Relaxed structures: SnGeSe2

The amount of Sb in strained SnGeSe2 was varied, by putting it in place of one Sn atom in cells of 32 and 16 atoms. In each cell the atoms and the lattice normal to the strained plane relaxed.

SnGeSe2 (Pmc21), under -0.5% of biaxial strain in the (001) plane (on the ordered crystal's own axes), relaxed in rev-vdW-DF2 (VASP):
{"group": "Pmc2_1", "cell": {"a": 4.012, "b": 4.423, "c": 11.362}, "sites": [["Ge", "2a", 0, 0.1333, 0.6258], ["Se", "2a", 0, 0.2223, 0.8477], ["Se", "2b", 0.5, 0.2504, 0.1395], ["Sn", "2b", 0.5, 0.3478, 0.387]]}

SnGeSe2 (Pmc21), under -0.5% of biaxial strain in the (001) plane (on the ordered crystal's own axes), relaxed in LDA (CP2K):
{"group": "Pmc2_1", "cell": {"a": 4.012, "b": 4.423, "c": 10.927}, "sites": [["Ge", "2a", 0, 0.1301, 0.6228], ["Se", "2a", 0, 0.2253, 0.8494], ["Se", "2b", 0.5, 0.2414, 0.1385], ["Sn", "2b", 0.5, 0.3612, 0.3893]]}

Sb substituting for Sn in SnGeSe2 (Pmc21), under -0.5% of biaxial strain in the (001) plane (on the ordered crystal's own axes), 12.5% Sb, relaxed in rev-vdW-DF2 (VASP):
32
Lattice="0 8.8469 -0.0057 -8.0242 4.4235 -0.0028 0 -4.4308 11.3401" pbc="T T T"
Ge -8.022 5.027 1.411
Ge -4.002 4.986 1.401
Ge -0.01 4.986 1.401
Ge -4.014 9.451 1.408
Se -6.023 3.303 1.578
Se -2.006 3.271 1.565
Se -6.014 7.726 1.575
Se -2.006 7.748 1.552
Se -4.004 5.397 3.934
Se -0.008 5.397 3.934
Se -4.012 0.973 3.952
Se 0 0.973 3.952
Sn -6.025 2.874 4.409
Sn -2.006 2.887 4.419
Sn -6.011 7.297 4.406
Sn -2.006 7.324 4.368
Ge -0.03 -0.571 7.015
Ge -3.982 8.276 7.01
Ge -4.059 3.823 7.07
Ge -7.977 8.246 7.067
Se -2.006 5.525 7.238
Se -5.973 1.109 7.289
Se -2.006 1.135 7.267
Se -6.064 5.533 7.286
Se -3.97 -1.04 9.598
Se -0.042 -1.04 9.598
Se -4.009 3.482 9.617
Se -0.003 3.482 9.617
Sb -2.006 5.96 9.969
Sn -6.007 1.529 10.14
Sn -2.006 1.563 10.123
Sn -6.03 5.953 10.138

Sb substituting for Sn in SnGeSe2 (Pmc21), under -0.5% of biaxial strain in the (001) plane (on the ordered crystal's own axes), 12.5% Sb, relaxed in LDA (CP2K):
32
Lattice="0 8.8469 -0.0112 -8.0242 4.4235 -0.0056 0 -4.438 10.8811" pbc="T T T"
Ge -8.001 5.003 1.323
Ge -3.994 4.95 1.294
Ge -0.018 4.95 1.294
Ge -4.036 9.426 1.318
Se -6.013 3.334 1.502
Se -2.006 3.285 1.478
Se -6.023 7.757 1.496
Se -2.006 7.796 1.472
Se -4.017 0.976 3.821
Se -8.02 5.399 3.815
Se -3.998 5.395 3.786
Se -0.014 5.395 3.786
Sn -2.006 7.247 4.2
Sn -6.028 2.794 4.266
Sn -2.006 2.804 4.286
Sn -6.009 7.217 4.261
Ge -0.014 -0.55 6.684
Ge -7.989 8.266 6.746
Ge -3.998 8.297 6.673
Ge -4.047 3.843 6.751
Se -2.006 1.09 6.94
Se -2.006 5.487 6.946
Se -5.994 1.072 6.967
Se -6.043 5.496 6.962
Se -3.998 -1.019 9.217
Se -0.014 -1.019 9.217
Se -4.008 3.46 9.247
Se -0.004 3.46 9.247
Sb -2.006 -2.796 9.637
Sn -6.001 1.593 9.748
Sn -2.006 1.625 9.723
Sn -6.035 6.016 9.742

Sb substituting for Sn in SnGeSe2 (Pmc21), under -0.5% of biaxial strain in the (001) plane (on the ordered crystal's own axes), 25% Sb, relaxed in rev-vdW-DF2 (VASP):
16
Lattice="4.0121 -4.4235 0.0374 4.0121 4.4235 -0.0374 -4.0121 -0.0972 11.333" pbc="T T T"
Ge 0.024 0.529 1.435
Ge 3.988 0.529 1.435
Se 2.006 -1.231 1.578
Se 6.018 -1.158 1.595
Se 0.02 0.928 3.969
Se 3.992 0.928 3.969
Sn 2.006 2.888 4.326
Sn 2.006 -1.582 4.381
Ge -0.033 -0.65 7.117
Ge 4.045 -0.65 7.117
Se 2.006 1.052 7.191
Se 2.006 -3.32 7.271
Se -0.026 3.492 9.641
Se 0.026 -0.931 9.678
Sb 2.006 1.335 9.882
Sn -2.006 1.486 10.043

Sb substituting for Sn in SnGeSe2 (Pmc21), under -0.5% of biaxial strain in the (001) plane (on the ordered crystal's own axes), 25% Sb, relaxed in LDA (CP2K):
16
Lattice="4.0121 -4.4235 0.0324 4.0121 4.4235 -0.0324 -4.0121 -0.0879 10.9396" pbc="T T T"
Ge 0.039 0.511 1.373
Ge 3.973 0.511 1.373
Se 2.006 -1.206 1.516
Se 6.018 -1.112 1.531
Se 0.024 0.932 3.863
Se 3.988 0.932 3.863
Sn 2.006 -1.65 4.249
Sn 2.006 2.827 4.196
Ge -0.03 -0.625 6.84
Ge 4.042 -0.625 6.84
Se 2.006 1.015 6.905
Se 2.006 -3.351 6.998
Se -0.042 3.511 9.328
Se 0.042 -0.912 9.361
Sb 2.006 1.373 9.549
Sn -2.006 1.591 9.701
